Crystal record: Y4Al4Ge3Si (Amm2)

The starting structure is that of YAlGe (Cmcm), with 1/4 of the Ge replaced by Si in one ordered arrangement.

PBEsol: plane-wave DFT (GPAW), gave the structure
PET-MAD-S 1.6: machine-learned potential, relaxed for itself

Computing times, on virtual CPUs of a shared server
Method | k-points | One run
PBEsol (GPAW) | 3×8×8 | 2.7 min on 6 CPUs
r2SCAN (VASP) | 3×8×8 | not given
PET-MAD-S 1.6 | n/a | under 1 s on 1 CPU
One run is the wall time to compute the 12-atom cell from scratch, at fixed geometry with those k-points, plus any analysis of its bands, orbitals and charges, which differs between methods.

The density of states is a broadened average over interpolated bands, and can be 20% or more from the value at the Fermi level itself.

The crystal is orthorhombic, Amm2 (No. 38), with a = 11.428 Å, b = 4.015 Å, c = 10.288 Å. Its sites are Al 4c (0.1254, 0, 0.9998), 4c (0.3772, 0, 0.9981); Si 2b (1/2, 0, 0.3990); Ge 4c (0.2508, 0, 0.6042), 2a (0, 0, 0.3944); Y 2b (1/2, 0, 0.6942), 4c (0.2513, 0, 0.3087), 2a (0, 0, 0.6907).

Method | Formation energy (eV/atom) | Volume per atom (Å³) | Bulk modulus (GPa) | Density of states within 0.4 eV of E_F (states/eV per atom)
PBEsol | −0.717 | 19.67 | n/a | 0.30
PET-MAD-S 1.6 | −0.721 | 20.14 | 82 | n/a

It has no band gap in PBEsol.

At 0 K, PET-MAD-S 1.6 finds no imaginary vibration in a supercell of 48 atoms.